Computed properties of Ba4SbTe2Br (I4/mmm)

The starting structure is a calculated one from the Alexandria database (agm004813575).

Structure relaxed by HSE06 in our DFT code. Relaxed separately: r2SCAN (our DFT code), the machine-learned potential SevenNet-l3i5 and r2SCAN+D3(BJ) (our DFT code).

Computing times, on virtual CPUs of a shared AMD EPYC server
Method | k-points | One run
HSE06 (our DFT code) | 5×5×5 | 47 s on 6 CPUs
HSE06 (VASP) | 3×3×3 | not given
r2SCAN (our DFT code) | 5×5×5 | 59 s on 1 CPU
r2SCAN+D3(BJ) (our DFT code) | 5×5×5 | 32 s on 1 CPU
MS1 (VASP) | 5×5×5 | not given
DD-r2SCANH (VASP) | 3×3×3 | not given
SevenNet-l3i5 | n/a | under 1 s on 1 CPU
One run is the wall time to compute the 8-atom cell from scratch, at fixed geometry with those k-points, plus any analysis of its bands, orbitals and charges, which differs between methods. One run of DD-r2SCANH (VASP) leaves out the run for its permittivity. Semilocal runs correct the energies, forces and stresses of HSE06 (VASP) for a coarse k-mesh, and a single run's time leaves them out.

Spin-orbit coupling is left out of the properties listed below, though the crystal holds Sb and Te. The formation energy's elemental references include the Br2 molecule.

The crystal is tetragonal (I4/mmm). Its primitive cell in extended XYZ format, in Å:
8
Lattice="-3.4943 3.4943 7.0676 3.4943 -3.4943 7.0676 3.4943 3.4943 -7.0676" pbc="T T T"
Br 0 0 7.068
Sb 0 0 0
Te 0 3.494 3.534
Te 3.494 0 3.534
Ba 0 3.494 0
Ba 3.494 0 0
Ba 0 0 3.382
Ba 0 0 10.753

At 0 K, PBEsol in our DFT code finds no imaginary vibration at the zone centre, though SevenNet-l3i5 finds it unstable, with imaginary vibration at the zone centre (down to 33i cm⁻¹).

Property | HSE06 | r2SCAN | SevenNet-l3i5 | r2SCAN+D3(BJ)
Band gap (eV) | 1.23 | 0.94 | n/a | 0.88
Formation energy (eV/atom) | −1.900 | −1.988 | −1.700 | −2.004
Volume per atom (Å³) | 43.15 | 43.33 | 43.26 | 42.50
Bulk modulus (GPa) | n/a | n/a | 23 | n/a
Harmonic-mean hole mass (m_e) | n/a | 0.42 | n/a | 0.41
Shear modulus (GPa) | n/a | n/a | 8 | n/a

In HSE06 the gap is nearly direct; the conduction edge is mainly Ba d. LDA in the program GPAW disagrees on the band gap, giving 0.32 eV. The hybrid DD-r2SCANH in the program VASP disagrees on the band gap, giving 1.67 eV.